Relaxed structures: Ge2MoCrTe6

Sheets with different numbers of (0001) layers were taken from layered Ge2MoCrTe6, stacked as in the bulk. Each sheet stands free in vacuum, and its atoms and in-plane lattice relaxed.

Ge2MoCrTe6 (R3), spin-polarized, relaxed in PBE+D3(BJ) (GPAW):
{"group": "R3", "cell": {"a": 6.895, "c": 19.123}, "sites": [["Cr", "3a", 0, 0, 0.6655], ["Ge", "3a", 0, 0, 0.0625], ["Ge", "3a", 0, 0, 0.9363], ["Mo", "3a", 0, 0, 0.3351], ["Te", "9b", 0.0408, 0.3355, 0.2445], ["Te", "9b", 0.0419, 0.701, 0.4223]]}

A sheet of Ge2MoCrTe6 (R3), 1 layer, spin-polarized, relaxed in PBE+D3(BJ) (GPAW):
10
Lattice="6.8477 0 0 -3.4239 5.9303 0 0 0 16.4002" pbc="T T F"
Te 2.549 0.039 6.444
Te 5.539 2.188 6.444
Te 2.183 3.703 6.444
Ge 0 0 6.995
Cr 3.424 1.977 8.199
Mo 0 3.954 8.199
Ge 0 0 9.403
Te 4.298 0.039 9.953
Te 1.308 2.188 9.953
Te 4.665 3.703 9.953

A sheet of Ge2MoCrTe6 (R3), 2 layers, spin-polarized, relaxed in PBE+D3(BJ) (GPAW):
20
Lattice="6.8645 0 0 -3.4322 5.9448 0 0 0 22.7725" pbc="T T F"
Te 2.574 0.017 6.4
Te 5.563 2.221 6.4
Te 2.16 3.707 6.4
Ge 0 0 6.878
Cr 3.432 1.982 8.128
Mo 0 3.963 8.196
Ge 0 0 9.29
Te 4.328 0.048 9.864
Te 1.31 2.172 9.864
Te 4.659 3.724 9.864
Te -0.888 2.011 12.909
Te 2.134 4.17 12.909
Te -1.246 5.708 12.909
Ge 3.432 1.982 13.464
Mo 0 0 14.609
Cr 0 3.963 14.621
Ge 3.432 1.982 15.876
Te 0.863 2.018 16.373
Te -2.116 4.188 16.373
Te 1.253 5.683 16.373
